Crystal record: Hf3MoN2 (Cc)

Hf3MoN2 was derived from Hf3ZrN2 (Amm2; itself made from Hf2N by substitution) by rearranging the Zr and Hf atoms into a pattern of space group Cc, then replacing Zr by Mo.

How was it computed?
We optimised the atoms and lattice with plane-wave PBE in VASP, keeping the symmetry. For comparison we relaxed it with the machine-learned potential PET-OMat-S.

Computing times, on virtual CPUs of a shared Intel Xeon (Granite Rapids) server
Method | k-points | One run
PBE (VASP) | 6×6×6 | not given
r2SCAN+D3(BJ)-ATM (our DFT code) | 6×6×6 | 7.6 min on 1 CPU
PET-OMat-S | n/a | under 1 s on 1 CPU
One run is the wall time to compute the 12-atom cell from scratch, at fixed geometry with those k-points, plus any analysis of its bands, orbitals and charges, which differs between methods.

The density of states is a broadened average over interpolated bands, and can be 20% or more from the value at the Fermi level itself.

Where are the atoms?
The crystal is monoclinic, Cc (No. 9), with a = 6.218 Å, b = 11.093 Å, c = 5.887 Å, β = 121.5°. Its sites are N 4a (0.369, 0.3765, 0.494), 4a (0.374, 0.1318, 0.996); Mo 4a (0.250, 0.7063, 0.249); Hf 4a (0.244, 0.2057, 0.254), 4a (0.497, 0.0434, 0.750), 4a (0.497, 0.4507, 0.236).

What does the calculation predict?
Property | PBE | PET-OMat-S
Formation energy (eV/atom) | −1.062 | −1.102
Volume per atom (Å³) | 14.43 | 14.43
Bulk modulus (GPa) | n/a | 202
Density of states within 0.4 eV of E_F (states/eV per atom) | 0.42 | n/a

It has no band gap in PBE, and the states at the Fermi level are mainly Hf d and Mo d.

What is known of its stability?
At 0 K, PET-OMat-S finds no imaginary vibration at the zone centre.